Relaxed structures: SnGeSi2O8

One point defect at a time was put into SnGeSi2O8: Si vacancy (site 1 of 2); Si vacancy (site 2 of 2). The perfect cell has 24 atoms. Its lattice was held, and the atoms relaxed.

A neutral Si vacancy (site 1 of 2) in SnGeSi2O8 (Cmm2), 24-atom cell, spin-polarized, relaxed in r2SCAN (VASP):
23
Lattice="0 6.1231 0 -6.266 0 0 3.133 -3.0616 5.7554" pbc="T T T"
Ge 0 0 0.02
Sn 0 3.062 1.331
O -4.263 3.062 1.449
O -2.003 3.062 1.449
O -5.13 0 1.595
Sn -3.133 0 1.607
O -1.136 0 1.595
Si -3.133 3.062 2.845
Si 0 0 2.903
O -3.133 -1.411 3
O -3.133 1.411 3
O 0 1.838 3.021
O 0 4.285 3.021
O -1.114 0 4.236
O 1.114 0 4.236
O -1.862 3.062 4.208
O 1.862 3.062 4.208
Si 0 3.062 4.3
O 0 -1.894 5.626
O -3.133 -1.33 5.642
O -3.133 1.33 5.642
O 0 1.894 5.626
Ge 0 0 5.727

A neutral Si vacancy (site 2 of 2) in SnGeSi2O8 (Cmm2), 24-atom cell, spin-polarized, relaxed in r2SCAN (VASP):
23
Lattice="0 6.1231 0 -6.266 0 0 3.133 -3.0616 5.7554" pbc="T T T"
O -5.116 0 1.288
O -1.15 0 1.288
Sn -3.133 0 1.489
O -4.244 3.062 1.515
O -2.022 3.062 1.515
Sn 0 3.062 1.492
Si -3.133 3.062 2.913
O -3.133 -1.247 3.054
O -3.133 1.247 3.054
O 0 1.85 3.121
O 0 4.274 3.121
O -1.893 3.062 4.216
O 1.893 3.062 4.216
Si -3.133 0 4.322
Si 0 3.062 4.331
O -1.35 0 4.372
O 1.35 0 4.372
O 0 -1.859 5.598
O -3.133 -1.189 5.599
O -3.133 1.189 5.599
O 0 1.859 5.598
Ge 0 0 5.655
Ge -3.133 3.062 5.663

A neutral Si vacancy (site 2 of 2) in SnGeSi2O8 (Cmm2), 24-atom cell, spin-polarized, relaxed in PBEsol (VASP):
23
Lattice="0 6.139 0 -6.2755 0 0 3.1377 -3.0695 5.7734" pbc="T T T"
O -5.123 0 1.303
O -1.153 0 1.303
Sn -3.138 0 1.487
O -4.249 3.069 1.514
O -2.026 3.069 1.514
Sn 0 3.069 1.509
Si -3.138 3.069 2.912
O -3.138 -1.252 3.062
O -3.138 1.252 3.062
O 0 1.844 3.131
O 0 4.295 3.131
O -1.896 3.069 4.224
O 1.896 3.069 4.224
Si -3.138 0 4.334
Si 0 3.069 4.337
O -1.364 0 4.398
O 1.364 0 4.398
O 0 -1.866 5.611
O -3.138 -1.194 5.622
Ge 0 0 5.649
O -3.138 1.194 5.622
O 0 1.866 5.611
Ge -3.138 3.069 5.691
